Relaxed structures from a DFT study of C on Bi's site in Bi2Te3 (R-3m)

They can include metastable forms and reference structures, such as a clean host or a free molecule. Learned potentials proposed many of the starting structures, and made any amorphous part.

A periodic cell (Bi19CTe30, charge -1), relaxed in r2SCAN+rVV10:
50
Lattice="-10.9873 3.8061 0 -2.1975 6.3435 -10.4599 -2.1975 -8.8809 -10.4599" pbc="T T T"
Bi -8.682 0.061 -18.983
Bi -13.183 0.01 -18.842
Te -6.609 -1.304 -17.173
Te -13.181 2.569 -17.183
Te -10.945 -1.226 -17.132
Te -13.149 -2.496 -14.293
Te -8.767 -2.481 -14.281
Te -4.364 -2.476 -14.327
Te -6.599 1.308 -14.254
Te -10.887 1.355 -14.266
Te -13.189 5.144 -14.27
Te -8.795 5.118 -14.24
Bi -6.574 -3.797 -12.579
Bi -13.126 0.029 -12.644
Bi -10.972 -3.785 -12.527
Bi -4.392 0.02 -12.535
Bi -6.6 3.829 -12.53
Bi -13.205 7.639 -12.517
Bi -8.716 -0.021 -12.44
Bi -11.051 3.792 -12.435
Te -8.784 -5.068 -10.484
Te -4.374 -4.99 -10.525
Te -10.987 -1.266 -10.474
Te -6.516 -1.315 -10.506
Te -2.254 -1.266 -10.491
Te -4.411 2.515 -10.468
Te -6.586 6.367 -10.454
Te -2.197 -8.852 -10.438
Te -8.813 2.527 -10.394
Te -10.995 6.33 -10.411
Bi -2.27 -6.287 -8.476
Bi -8.694 -2.503 -8.476
Bi -2.242 1.123 -8.471
Bi -11.135 1.287 -8.454
Bi -6.601 1.102 -8.439
Bi -4.394 5.009 -8.388
Bi -8.777 5.084 -8.359
C -4.424 -2.549 -7.554
Te -6.206 -3.618 -6.832
Te -2.678 -3.614 -6.762
Te -4.433 -0.545 -6.708
Te -8.883 -0.041 -6.704
Te -6.589 3.682 -6.671
Te -2.227 3.705 -6.678
Te -11.028 3.754 -6.677
Te -2.189 -1.227 -3.759
Te -4.36 2.532 -3.832
Te -8.778 2.58 -3.806
Bi -6.59 1.271 -2.057
Bi -2.19 1.395 -1.958

A periodic cell (Bi19CTe30, charge +1), relaxed in r2SCAN+rVV10:
50
Lattice="-10.9873 3.8061 0 -2.1975 6.3435 -10.4599 -2.1975 -8.8809 -10.4599" pbc="T T T"
Bi -8.827 -0.167 -18.941
Bi -13.204 -0.023 -18.876
Te -13.148 2.515 -17.151
Te -6.625 -1.354 -17.125
Te -11.009 -1.311 -17.145
Te -13.133 -2.497 -14.314
Te -8.736 -2.5 -14.253
Te -4.353 -2.452 -14.295
Te -10.91 1.359 -14.251
Te -13.209 5.178 -14.272
Te -6.597 1.311 -14.23
Bi -13.091 0.131 -12.644
Bi -6.613 3.805 -12.561
Bi -10.996 -3.828 -12.543
Bi -6.634 -3.764 -12.54
Bi -4.373 0.026 -12.505
Bi -13.178 7.577 -12.476
Bi -8.696 -0.043 -12.399
Bi -11.019 3.83 -12.43
Te -8.767 -5.066 -10.479
Te -6.543 -1.263 -10.493
Te -4.414 2.548 -10.455
Te -13.185 2.561 -10.514
Te -10.992 6.371 -10.473
Te -2.215 -8.83 -10.433
Te -10.974 -1.302 -10.432
Te -8.817 2.549 -10.443
Te -6.598 6.365 -10.437
Te -4.381 -4.571 -9.967
Bi -8.747 -2.508 -8.562
Bi -11.007 1.283 -8.553
Bi -2.177 -6.507 -8.42
Bi -8.828 5.023 -8.383
Bi -4.412 4.982 -8.371
Bi -6.507 1.162 -8.274
Bi -2.303 1.189 -8.316
C -4.417 -3.91 -7.969
Te -6.173 -3.723 -6.88
Te -2.68 -3.704 -6.866
Te -8.845 -0.052 -6.706
Te -11.041 3.724 -6.674
Te -4.397 -0.039 -6.569
Te -6.644 3.749 -6.64
Te -2.192 3.781 -6.647
Te -4.378 2.617 -3.85
Te -6.577 -1.201 -3.817
Te -2.179 -1.174 -3.799
Te -8.788 2.565 -3.808
Bi -2.211 1.312 -2.183
Bi -6.615 1.265 -2.076

A periodic cell (Bi19CTe30, charge +3), relaxed in r2SCAN+rVV10:
50
Lattice="-10.9873 3.8061 0 -2.1975 6.3435 -10.4599 -2.1975 -8.8809 -10.4599" pbc="T T T"
Bi -8.809 -0.143 -18.985
Bi -13.136 0.046 -18.875
Te -10.99 -1.294 -17.171
Te -6.621 -1.371 -17.15
Te -13.138 2.525 -17.126
Te -13.113 -2.528 -14.35
Te -4.347 -2.462 -14.309
Te -10.942 1.319 -14.254
Te -13.17 5.151 -14.265
Te -8.699 -2.502 -14.244
Te -6.601 1.297 -14.24
Te -8.851 5.023 -14.236
Bi -10.976 -3.836 -12.583
Bi -13.117 0.088 -12.632
Bi -4.35 0.035 -12.545
Bi -6.625 3.756 -12.523
Bi -13.189 7.559 -12.471
Bi -6.612 -3.572 -12.409
Bi -8.761 -0.006 -12.442
Bi -11.091 3.774 -12.405
Te -2.234 -8.793 -10.47
Te -8.745 -5.072 -10.504
Te -6.528 -1.322 -10.544
Te -2.242 -1.29 -10.496
Te -4.429 2.506 -10.454
Te -10.998 6.352 -10.454
Te -6.58 6.364 -10.468
Te -10.97 -1.325 -10.432
Te -8.792 2.479 -10.396
Te -4.35 -4.487 -9.891
Bi -8.77 -2.537 -8.56
Bi -11.059 1.268 -8.537
Bi -2.171 -6.488 -8.423
Bi -4.39 5.038 -8.443
Bi -8.838 5.08 -8.42
Bi -2.187 1.32 -8.347
Bi -6.623 1.366 -8.193
C -4.408 -3.866 -7.889
Te -6.202 -3.765 -6.83
Te -2.659 -3.73 -6.778
Te -8.869 -0.057 -6.713
Te -11.005 3.735 -6.699
Te -2.138 3.826 -6.703
Te -6.668 3.848 -6.622
Te -4.399 0.319 -6.2
Te -4.391 2.257 -4.22
Te -2.153 -1.264 -3.796
Te -8.818 2.53 -3.823
Bi -6.654 1.164 -2.152
Bi -2.156 1.213 -2.234

A periodic cell (Bi19CTe30, atomic moments summing to 0.6 μB), relaxed in r2SCAN+rVV10:
50
Lattice="-10.9873 3.8061 0 -2.1975 6.3435 -10.4599 -2.1975 -8.8809 -10.4599" pbc="T T T"
Te -4.394 -2.504 -20.876
Bi -8.691 -0.015 -19.012
Bi -13.165 0.009 -18.835
Te -6.616 -1.327 -17.159
Te -13.191 2.57 -17.171
Te -10.932 -1.226 -17.119
Te -13.145 -2.497 -14.297
Te -8.767 -2.488 -14.282
Te -4.37 -2.474 -14.321
Te -10.927 1.348 -14.263
Te -13.204 5.144 -14.275
Te -6.6 1.29 -14.24
Te -8.796 5.126 -14.242
Bi -6.575 -3.797 -12.562
Bi -13.156 0.031 -12.642
Bi -6.589 3.822 -12.562
Bi -10.967 -3.786 -12.523
Bi -4.405 0.011 -12.508
Bi -11.069 3.798 -12.47
Bi -13.211 7.622 -12.54
Bi -8.736 -0.038 -12.448
Te -8.781 -5.065 -10.475
Te -4.387 -5.004 -10.519
Te -6.545 -1.309 -10.514
Te -2.234 -1.262 -10.495
Te -4.412 2.521 -10.469
Te -10.988 -1.279 -10.45
Te -8.805 2.531 -10.384
Te -10.983 6.338 -10.404
Te -6.582 6.373 -10.433
Bi -2.266 -6.378 -8.504
Bi -8.746 -2.474 -8.486
Bi -6.645 1.152 -8.463
Bi -2.184 1.169 -8.508
Bi -11.103 1.325 -8.455
Bi -4.388 4.998 -8.367
Bi -8.77 5.093 -8.352
C -4.421 -2.556 -7.149
Te -6.222 -3.618 -6.803
Te -2.639 -3.629 -6.759
Te -4.413 -0.485 -6.734
Te -8.887 -0.025 -6.698
Te -6.591 3.677 -6.661
Te -2.206 3.709 -6.672
Te -11.013 3.778 -6.674
Te -2.182 -1.225 -3.768
Te -4.353 2.535 -3.844
Te -8.779 2.578 -3.807
Bi -6.578 1.286 -2.081
Bi -2.182 1.409 -1.98

A periodic cell (Bi19CTe30, charge +2, atomic moments summing to 0.6 μB), relaxed in r2SCAN+rVV10:
50
Lattice="-10.9873 3.8061 0 -2.1975 6.3435 -10.4599 -2.1975 -8.8809 -10.4599" pbc="T T T"
Bi -8.818 -0.153 -18.969
Bi -13.168 0.017 -18.882
Te -10.995 -1.305 -17.165
Te -6.624 -1.364 -17.139
Te -13.14 2.522 -17.142
Te -13.123 -2.51 -14.335
Te -8.731 -2.509 -14.268
Te -4.352 -2.463 -14.306
Te -8.817 5.086 -14.251
Te -13.191 5.153 -14.263
Te -10.931 1.331 -14.246
Te -6.597 1.299 -14.239
Bi -10.989 -3.837 -12.563
Bi -13.105 0.097 -12.631
Bi -6.63 -3.711 -12.534
Bi -4.369 0.019 -12.521
Bi -6.621 3.777 -12.547
Bi -13.187 7.562 -12.475
Bi -8.724 -0.034 -12.421
Bi -11.057 3.794 -12.409
Te -8.758 -5.072 -10.494
Te -6.539 -1.33 -10.544
Te -2.225 -1.272 -10.495
Te -4.424 2.523 -10.452
Te -10.999 6.358 -10.456
Te -6.584 6.365 -10.456
Te -2.222 -8.812 -10.443
Te -10.972 -1.315 -10.436
Te -8.795 2.506 -10.42
Te -4.369 -4.509 -9.926
Bi -8.745 -2.524 -8.565
Bi -11.032 1.273 -8.548
Bi -2.171 -6.498 -8.423
Bi -4.397 5.012 -8.411
Bi -8.84 5.052 -8.412
Bi -2.243 1.263 -8.323
Bi -6.556 1.267 -8.218
C -4.408 -3.866 -7.929
Te -6.185 -3.738 -6.852
Te -2.66 -3.706 -6.819
Te -8.855 -0.061 -6.709
Te -11.017 3.73 -6.687
Te -2.161 3.806 -6.671
Te -6.656 3.79 -6.638
Te -4.393 0.219 -6.326
Te -4.385 2.462 -4.008
Te -2.168 -1.21 -3.794
Te -8.808 2.542 -3.817
Bi -2.199 1.278 -2.213
Bi -6.628 1.225 -2.115

A periodic cell (Bi19CTe30, charge +3), relaxed in r2SCAN+rVV10:
50
Lattice="-10.9873 3.8061 0 -2.1975 6.3435 -10.4599 -2.1975 -8.8809 -10.4599" pbc="T T T"
Bi -13.105 0.029 -18.905
Bi -8.783 0.119 -18.671
Te -13.228 2.53 -17.161
Te -11.016 -1.304 -17.138
Te -6.604 -1.315 -17.089
Te -4.391 -2.463 -14.376
Te -10.998 1.282 -14.367
Te -13.153 -2.537 -14.326
Te -8.802 -2.482 -14.297
Te -6.588 1.361 -14.253
Te -13.182 5.125 -14.301
Te -8.827 4.991 -14.125
Bi -13.165 -0.013 -12.669
Bi -6.615 -3.557 -12.556
Bi -4.469 0.027 -12.632
Bi -11.015 3.727 -12.612
Bi -10.951 -3.787 -12.482
Bi -8.787 -0.003 -12.501
Bi -13.143 7.522 -12.476
Bi -6.544 3.799 -12.305
Te -6.599 -1.354 -10.629
Te -2.242 -8.858 -10.456
Te -8.747 -5.062 -10.486
Te -11.027 -1.273 -10.511
Te -6.562 6.366 -10.457
Te -4.376 2.447 -10.381
Te -8.743 2.473 -10.384
Te -11.022 6.27 -10.404
Te -4.393 -4.637 -10.199
Te -2.483 -1.546 -10.193
C -3.224 -3.216 -9.206
Bi -2.204 -6.491 -8.488
Bi -8.751 -2.587 -8.417
Bi -8.756 5.116 -8.423
Bi -4.417 5.076 -8.423
Bi -10.893 1.342 -8.337
Bi -6.574 1.356 -8.21
Bi -2.151 1.366 -8.154
Te -2.671 -3.545 -7.236
Te -6.611 -3.777 -6.645
Te -8.808 -0.06 -6.627
Te -10.911 3.791 -6.573
Te -6.641 3.82 -6.608
Te -2.151 3.882 -6.646
Te -4.394 0.304 -6.142
Te -4.439 2.214 -4.123
Te -2.147 -1.341 -3.775
Te -8.8 2.52 -3.761
Bi -2.16 1.143 -2.2
Bi -6.672 1.189 -2.014

A periodic cell (Bi19CTe30, charge +1), relaxed in r2SCAN+rVV10:
50
Lattice="-10.9873 3.8061 0 -2.1975 6.3435 -10.4599 -2.1975 -8.8809 -10.4599" pbc="T T T"
Bi -8.716 0.016 -18.882
Bi -13.187 0.017 -18.832
Te -6.623 -1.355 -17.09
Te -10.963 -1.253 -17.121
Te -13.201 2.552 -17.119
Te -13.127 -2.511 -14.268
Te -4.373 -2.472 -14.317
Te -10.993 1.339 -14.266
Te -13.22 5.198 -14.29
Te -8.732 -2.519 -14.213
Te -6.631 1.326 -14.214
Bi -13.169 0.071 -12.6
Bi -10.978 -3.809 -12.474
Bi -6.578 -3.766 -12.547
Bi -4.407 0.047 -12.532
Bi -11.056 3.861 -12.548
Bi -6.632 3.856 -12.505
Bi -13.161 7.665 -12.454
Bi -8.777 -0.005 -12.413
Te -6.615 -1.283 -10.552
Te -13.142 2.588 -10.577
Te -4.41 2.528 -10.479
Te -2.216 -8.839 -10.425
Te -8.761 -5.08 -10.446
Te -11.017 -1.276 -10.414
Te -8.822 2.526 -10.404
Te -10.983 6.347 -10.424
Te -6.572 6.373 -10.45
Te -4.399 -4.187 -9.776
Bi -2.153 1.187 -8.559
Bi -8.794 -2.524 -8.486
Bi -6.663 1.138 -8.5
Bi -11.086 1.302 -8.453
Bi -2.281 -6.318 -8.363
Bi -4.392 5.006 -8.373
Bi -8.734 5.089 -8.342
C -4.457 -3.084 -7.79
Te -4.416 -0.895 -7.293
Te -6.326 -3.753 -6.738
Te -2.63 -3.732 -6.684
Te -8.875 -0.023 -6.711
Te -6.589 3.678 -6.658
Te -2.201 3.697 -6.688
Te -11.006 3.789 -6.696
Te -4.347 2.539 -3.876
Te -6.546 -1.182 -3.826
Te -2.175 -1.173 -3.777
Te -8.764 2.587 -3.783
Bi -6.534 1.297 -2.1
Bi -2.179 1.257 -2.113

A periodic cell (Bi19CTe30, charge -1), relaxed in r2SCAN+rVV10:
50
Lattice="-10.9873 3.8061 0 -2.1975 6.3435 -10.4599 -2.1975 -8.8809 -10.4599" pbc="T T T"
Bi -8.68 0.031 -18.998
Bi -13.177 -0.002 -18.855
Te -6.605 -1.329 -17.186
Te -13.183 2.557 -17.192
Te -10.938 -1.241 -17.149
Te -13.138 -2.512 -14.304
Te -8.767 -2.5 -14.294
Te -4.358 -2.496 -14.335
Te -10.892 1.34 -14.273
Te -13.189 5.122 -14.275
Te -6.594 1.278 -14.248
Te -8.792 5.107 -14.239
Bi -13.127 0.016 -12.65
Bi -6.568 -3.811 -12.583
Bi -10.969 -3.805 -12.536
Bi -8.721 -0.045 -12.453
Bi -4.385 -0.001 -12.533
Bi -6.601 3.81 -12.527
Bi -13.205 7.619 -12.531
Bi -11.043 3.776 -12.439
Te -2.195 -8.87 -10.451
Te -8.78 -5.083 -10.488
Te -4.37 -5.003 -10.531
Te -10.984 -1.289 -10.473
Te -6.519 -1.331 -10.514
Te -2.244 -1.288 -10.494
Te -4.41 2.494 -10.475
Te -6.576 6.348 -10.465
Te -8.809 2.507 -10.399
Te -10.99 6.315 -10.415
Bi -2.264 -6.308 -8.49
Bi -8.697 -2.518 -8.483
Bi -2.238 1.112 -8.477
Bi -11.126 1.263 -8.453
Bi -6.592 1.092 -8.439
Bi -4.387 4.989 -8.396
Bi -8.777 5.061 -8.378
C -4.42 -2.59 -7.357
Te -6.204 -3.65 -6.802
Te -2.664 -3.649 -6.725
Te -4.428 -0.572 -6.677
Te -8.876 -0.063 -6.706
Te -11.023 3.738 -6.687
Te -6.582 3.663 -6.682
Te -2.218 3.689 -6.689
Te -2.19 -1.235 -3.763
Te -4.361 2.519 -3.848
Te -8.776 2.562 -3.815
Bi -6.583 1.258 -2.062
Bi -2.185 1.387 -1.977

A periodic cell (Bi37CTe57, charge +1), relaxed in r2SCAN+rVV10:
95
Lattice="-4.3949 10.1496 -10.4599 -15.3822 3.8061 0 -4.3949 12.687 10.4599" pbc="T T T"
Te -19.771 13.952 -10.45
Bi -17.586 12.641 -8.426
Bi -13.239 12.627 -8.416
Bi -8.802 12.595 -8.396
Te -4.392 7.572 -6.734
Te -15.393 11.367 -6.727
Te -11.005 11.373 -6.714
Te -6.573 11.358 -6.708
Te -8.782 15.144 -6.715
Te -17.575 15.193 -6.721
Te -13.208 15.183 -6.701
Te -13.145 17.815 -3.786
Te -10.974 6.327 -3.728
Te -6.595 6.351 -3.714
Te -17.561 10.148 -3.708
Te -13.146 10.129 -3.71
Te -8.769 10.146 -3.695
Te -4.385 10.149 -3.725
Te -15.381 13.946 -3.726
Te -10.974 13.951 -3.705
Te -6.597 13.971 -3.726
Te -17.551 17.782 -3.741
Te -8.76 17.755 -3.729
Bi -4.385 5.04 -2.069
Bi -13.137 12.684 -2.068
Bi -19.752 16.514 -2.07
Bi -10.934 16.507 -2.078
Bi -13.168 5.079 -2.016
Bi -8.773 5.052 -2.033
Bi -10.968 8.826 -1.998
Bi -15.358 8.862 -2.027
Bi -6.628 8.949 -2.029
Bi -17.502 12.733 -2.028
Bi -15.429 16.499 -1.953
Bi -6.554 16.485 -1.991
Bi -17.566 20.296 -2.023
Bi -13.172 20.252 -2.03
Bi -8.774 20.289 -2.027
Bi -8.667 12.689 -1.917
Te -17.579 15.252 -0.051
Te -10.983 3.802 0.018
Te -13.173 7.595 0.01
Te -8.762 7.583 0.019
Te -15.391 11.388 0.021
Te -10.959 11.39 0.04
Te -6.544 11.424 -0.021
Te -13.177 15.188 0.044
Te -8.809 15.213 0.001
Te -19.755 19.019 -0.007
Te -15.366 19.046 -0.034
Te -11 19.018 0.005
Te -21.985 22.827 0.011
Te -17.573 22.832 0.011
Te -13.168 22.842 0.013
Te -6.584 3.81 0.052
Te -2.189 3.842 0.057
Te -4.398 8.047 0.47
Bi -15.358 13.988 1.836
Bi -8.777 10.17 1.866
Bi -6.641 6.164 2.046
Bi -11.021 6.346 2.037
Bi -17.551 10.024 2.036
Bi -8.801 17.718 2.038
Bi -13.219 17.754 2.048
Bi -19.811 21.495 2.045
Bi -15.412 21.525 2.045
Bi -11.01 21.508 2.03
Bi -15.393 6.282 2.054
Bi -13.183 10.147 2.06
Bi -10.962 13.939 2.088
Bi -6.504 13.871 2.122
Bi -17.685 17.673 2.131
C -4.414 8.768 2.431
Te -6.163 8.974 3.537
Te -18.044 12.871 3.488
Te -10.925 8.902 3.689
Te -8.743 12.634 3.741
Te -13.237 12.693 3.702
Te -15.397 16.433 3.712
Te -10.999 16.483 3.746
Te -6.597 16.475 3.748
Te -17.582 20.283 3.743
Te -13.192 20.273 3.749
Te -15.378 8.846 3.754
Te -19.766 16.446 3.768
Te -15.407 11.439 6.742
Te -10.981 11.445 6.729
Te -6.573 11.463 6.744
Te -17.579 15.228 6.743
Te -19.766 19.04 6.739
Te -13.182 15.208 6.751
Te -8.791 15.278 6.782
Bi -15.39 13.965 8.447
Bi -11.009 13.887 8.471
Bi -6.543 13.922 8.457

A periodic cell (Bi37CTe57, charge +3), relaxed in r2SCAN+rVV10:
95
Lattice="-4.3949 10.1496 -10.4599 -15.3822 3.8061 0 -4.3949 12.687 10.4599" pbc="T T T"
Bi -17.602 12.706 -8.445
Bi -13.226 12.661 -8.43
Bi -8.798 12.659 -8.415
Te -4.414 7.647 -6.735
Te -15.404 11.432 -6.744
Te -11.008 11.431 -6.719
Te -6.591 11.407 -6.718
Te -17.604 15.229 -6.734
Te -13.24 15.2 -6.722
Te -8.822 15.169 -6.721
Te -13.191 17.806 -3.766
Te -10.971 6.356 -3.738
Te -6.586 6.407 -3.713
Te -17.585 10.223 -3.717
Te -13.164 10.199 -3.71
Te -8.769 10.185 -3.669
Te -4.421 10.21 -3.727
Te -15.414 14.014 -3.725
Te -10.954 13.997 -3.705
Te -6.626 13.99 -3.711
Te -17.576 17.802 -3.729
Te -8.783 17.766 -3.718
Bi -4.385 5.014 -2.129
Bi -8.755 5.092 -2.059
Bi -13.138 12.773 -2.094
Bi -19.785 16.557 -2.062
Bi -10.988 16.557 -2.096
Bi -10.991 8.865 -1.989
Bi -6.637 8.99 -1.988
Bi -15.368 9.103 -1.97
Bi -17.567 12.819 -2.04
Bi -6.58 16.507 -1.988
Bi -17.62 20.319 -2.021
Bi -13.236 20.274 -2.032
Bi -8.766 20.29 -2.003
Bi -8.675 12.7 -1.883
Bi -15.486 16.513 -1.917
Te -15.407 11.345 -0.066
Te -11.019 3.839 -0.03
Te -6.584 3.861 0.037
Te -2.209 3.853 0.028
Te -13.205 7.581 -0.044
Te -8.786 7.62 0.013
Te -10.991 11.425 0.047
Te -6.543 11.466 0.032
Te -17.631 15.277 -0.01
Te -19.792 19.053 0.026
Te -11.044 19.057 0.002
Te -22.003 22.849 0.013
Te -17.57 22.853 0.014
Te -13.17 22.887 -0.047
Te -13.208 15.212 0.054
Te -8.792 15.231 0.079
Te -15.441 19.048 0.054
Te -4.413 8.094 0.496
Bi -8.79 10.215 1.852
Bi -15.399 14.143 1.923
Bi -6.683 6.21 2.021
Bi -15.413 6.309 2.021
Bi -11.054 6.377 2.027
Bi -17.593 9.994 2.037
Bi -13.185 10.12 2.046
Bi -8.864 17.812 2.032
Bi -19.834 21.587 2.018
Bi -15.375 21.607 2.039
Bi -10.996 21.581 2.024
Bi -11.034 13.964 2.116
Bi -6.672 14.072 2.133
Bi -13.177 17.824 2.054
Bi -17.603 17.903 2.102
C -4.423 8.833 2.446
Te -6.18 9.021 3.545
Te -18.044 12.866 3.513
Te -15.394 8.84 3.739
Te -10.942 8.911 3.685
Te -13.291 12.679 3.696
Te -8.806 12.676 3.746
Te -15.4 16.512 3.731
Te -6.664 16.608 3.749
Te -13.179 20.327 3.749
Te -17.549 20.397 3.735
Te -11.018 16.529 3.766
Te -19.764 16.937 4.179
Te -19.807 18.671 6.354
Te -15.424 11.442 6.744
Te -6.658 11.357 6.744
Te -11.032 11.451 6.725
Te -17.548 15.15 6.736
Te -13.206 15.237 6.73
Te -8.824 15.236 6.697
Bi -6.622 13.822 8.383
Bi -11.029 13.926 8.428
Bi -17.524 17.685 8.369
Bi -15.355 13.963 8.465
Te -4.413 12.709 10.426

A periodic cell (Bi37CTe57, charge +2, atomic moments summing to 0.6 μB), relaxed in r2SCAN+rVV10:
95
Lattice="-4.3949 10.1496 -10.4599 -15.3822 3.8061 0 -4.3949 12.687 10.4599" pbc="T T T"
Bi -13.228 12.648 -8.424
Bi -8.79 12.633 -8.409
Bi -17.587 12.675 -8.437
Te -4.401 7.608 -6.74
Te -15.393 11.396 -6.74
Te -10.995 11.397 -6.722
Te -6.577 11.384 -6.717
Te -17.578 15.219 -6.736
Te -13.214 15.2 -6.713
Te -8.792 15.172 -6.73
Te -13.161 17.82 -3.774
Te -10.968 6.335 -3.742
Te -6.589 6.386 -3.72
Te -13.14 10.139 -3.732
Te -17.568 10.171 -3.743
Te -8.75 10.172 -3.693
Te -4.39 10.179 -3.733
Te -15.388 13.972 -3.734
Te -10.957 13.971 -3.711
Te -6.605 13.985 -3.73
Te -17.554 17.796 -3.747
Te -8.767 17.765 -3.731
Bi -4.385 5.027 -2.109
Bi -8.76 5.077 -2.051
Bi -15.359 8.918 -2.079
Bi -13.134 12.71 -2.092
Bi -19.761 16.535 -2.08
Bi -10.95 16.531 -2.091
Bi -13.15 5.055 -2.049
Bi -10.963 8.834 -2.008
Bi -6.618 8.978 -2.014
Bi -17.519 12.758 -2.046
Bi -6.56 16.501 -2
Bi -17.585 20.31 -2.037
Bi -13.192 20.276 -2.041
Bi -8.769 20.292 -2.021
Bi -8.663 12.705 -1.91
Bi -15.457 16.509 -1.943
Te -15.389 11.337 -0.052
Te -15.38 3.816 -0.011
Te -10.992 3.819 -0.003
Te -6.577 3.846 0.042
Te -2.19 3.86 0.038
Te -13.178 7.588 -0.028
Te -8.765 7.609 0.011
Te -10.968 11.4 0.029
Te -6.531 11.458 0.004
Te -13.187 15.185 0.029
Te -8.801 15.228 0.024
Te -17.604 15.254 -0.041
Te -19.766 19.039 0
Te -15.399 19.047 -0.01
Te -11.023 19.037 -0.003
Te -21.99 22.841 0.006
Te -17.568 22.847 0.009
Te -13.169 22.871 -0.012
Te -4.401 8.101 0.485
Bi -15.367 14.013 1.833
Bi -8.78 10.202 1.856
Bi -6.652 6.197 2.036
Bi -15.396 6.298 2.034
Bi -11.024 6.366 2.021
Bi -17.556 10.02 2.027
Bi -13.177 10.132 2.036
Bi -13.207 17.78 2.039
Bi -8.836 17.765 2.023
Bi -19.815 21.545 2.014
Bi -11.002 21.544 2.025
Bi -15.387 21.564 2.037
Bi -10.992 13.949 2.083
Bi -6.577 13.983 2.126
Bi -17.643 17.77 2.114
C -4.411 8.83 2.44
Te -6.165 9.025 3.545
Te -18.036 12.901 3.504
Te -15.377 8.847 3.74
Te -10.927 8.913 3.679
Te -13.254 12.678 3.68
Te -8.772 12.673 3.741
Te -15.397 16.429 3.691
Te -11.015 16.499 3.741
Te -6.622 16.555 3.742
Te -17.568 20.325 3.728
Te -13.181 20.29 3.74
Te -19.773 16.775 3.98
Te -19.769 18.94 6.625
Te -15.413 11.449 6.733
Te -6.598 11.431 6.742
Te -10.996 11.459 6.717
Te -17.571 15.203 6.735
Te -13.182 15.223 6.737
Te -8.803 15.254 6.747
Bi -11.015 13.903 8.448
Bi -6.557 13.895 8.425
Bi -15.372 13.973 8.447

A periodic cell (Bi37CTe57, charge -1), relaxed in r2SCAN+rVV10:
95
Lattice="-4.3949 10.1496 -10.4599 -15.3822 3.8061 0 -4.3949 12.687 10.4599" pbc="T T T"
Te -4.402 10.166 -10.421
Bi -17.583 12.692 -8.414
Bi -13.183 12.715 -8.4
Bi -8.794 12.676 -8.428
Te -4.392 7.591 -6.705
Te -15.379 11.406 -6.706
Te -10.993 11.41 -6.706
Te -6.598 11.424 -6.704
Te -17.563 15.245 -6.706
Te -13.127 15.295 -6.73
Te -8.79 15.252 -6.741
Te -10.996 6.325 -3.752
Te -6.592 6.32 -3.764
Te -17.581 10.113 -3.771
Te -13.176 10.125 -3.771
Te -4.387 10.145 -3.813
Te -8.802 10.151 -3.764
Te -15.355 13.955 -3.781
Te -6.619 13.971 -3.762
Te -17.572 17.787 -3.781
Te -13.159 17.771 -3.762
Te -10.963 13.942 -3.744
Te -8.802 17.769 -3.721
Bi -15.37 8.863 -2.051
Bi -6.595 8.875 -2.099
Bi -17.548 12.663 -2.114
Bi -13.149 12.678 -2.067
Bi -19.779 16.51 -2.115
Bi -11.015 16.465 -2.061
Bi -13.193 5.073 -2.01
Bi -8.79 5.072 -2.035
Bi -10.983 8.867 -2.037
Bi -15.466 16.443 -1.982
Bi -6.61 16.495 -2.022
Bi -17.595 20.313 -2.047
Bi -13.196 20.259 -2.03
Bi -8.802 20.303 -1.989
Bi -4.395 5.176 -1.938
Bi -8.702 12.628 -1.935
Te -17.632 15.185 -0.072
Te -10.984 3.811 0.014
Te -6.592 3.834 0.02
Te -2.199 3.84 0.025
Te -13.19 7.617 -0.002
Te -8.772 7.619 -0.028
Te -4.385 7.69 -0.047
Te -15.38 11.399 -0.032
Te -10.966 11.392 0.008
Te -6.515 11.371 -0.049
Te -13.224 15.199 0.005
Te -8.782 15.186 0.034
Te -19.787 19.007 -0.02
Te -15.428 19.004 0.011
Te -10.986 19.015 0.029
Te -21.983 22.828 0.021
Te -17.587 22.833 0.024
Te -13.206 22.821 0.037
Bi -6.484 6.451 1.977
Bi -8.65 10.185 1.974
Bi -17.672 10.255 1.97
Bi -6.576 13.809 1.97
Bi -11.032 13.928 2.044
Bi -15.535 13.972 1.957
Bi -17.64 17.599 1.966
Bi -13.2 17.745 2.029
Bi -10.994 21.548 2.04
Bi -15.386 6.385 2.068
Bi -10.947 6.377 2.053
Bi -13.188 10.156 2.065
Bi -8.769 17.711 2.063
Bi -19.775 21.523 2.054
Bi -15.425 21.529 2.056
C -4.403 10.146 2.706
Te -6.16 9.131 3.621
Te -18.023 12.937 3.608
Te -19.789 15.979 3.613
Te -10.91 8.919 3.728
Te -15.43 8.955 3.74
Te -13.275 12.697 3.73
Te -8.792 12.667 3.724
Te -6.57 16.391 3.737
Te -15.414 16.46 3.713
Te -17.617 20.193 3.736
Te -11.006 16.467 3.755
Te -13.201 20.275 3.76
Te -15.426 11.445 6.709
Te -10.988 11.419 6.72
Te -17.588 15.219 6.745
Te -13.19 15.211 6.724
Te -8.798 15.225 6.742
Te -19.793 18.97 6.709
Te -6.606 11.416 6.752
Bi -10.971 13.966 8.437
Bi -6.632 13.965 8.441
Bi -15.389 13.964 8.458
